Computed properties of VAlAs (I4mm)

This crystal was derived from MoAlAs (I4mm; itself made from WSi2 by substitution) by replacing Mo by V.

We optimised the atoms and lattice with plane-wave PBEsol in VASP, keeping the symmetry. For comparison we relaxed it with the machine-learned potential PET-OMat-S.

Computing times, on virtual CPUs of a shared server
Method | k-points | One run
PBEsol (VASP) | 11×11×11 | not given
r2SCAN (GPAW) | 11×11×11 | 7.8 min on 2 CPUs
PET-OMat-S | n/a | under 1 s on 1 CPU
One run is the wall time to compute the 3-atom cell from scratch, at fixed geometry with those k-points, plus any analysis of its bands, orbitals and charges, which differs between methods.

The density of states is a broadened average over interpolated bands, and can be 20% or more from the value at the Fermi level itself. The Fermi velocity is from interpolated bands, which at times puts it 10 to 20% too low.

Tetragonal, I4mm (No. 107), with a = 3.193 Å, c = 8.375 Å
Al 2a (0, 0, 0.334)
As 2a (0, 0, 0.654)
V 2a (0, 0, 0.011)

Property | PBEsol | PET-OMat-S
Formation energy (eV/atom) | −0.371 | −0.296
Volume per atom (Å³) | 14.23 | 14.64
Bulk modulus (GPa) | n/a | 132
Density of states at E_F (states/eV per atom) | 0.43 | n/a
Mean Fermi velocity (10⁵ m/s) | 3.5 | n/a

It has no band gap in PBEsol, and the states at the Fermi level are mainly V d.

At 0 K, PET-OMat-S finds no imaginary vibration in a supercell of 24 atoms.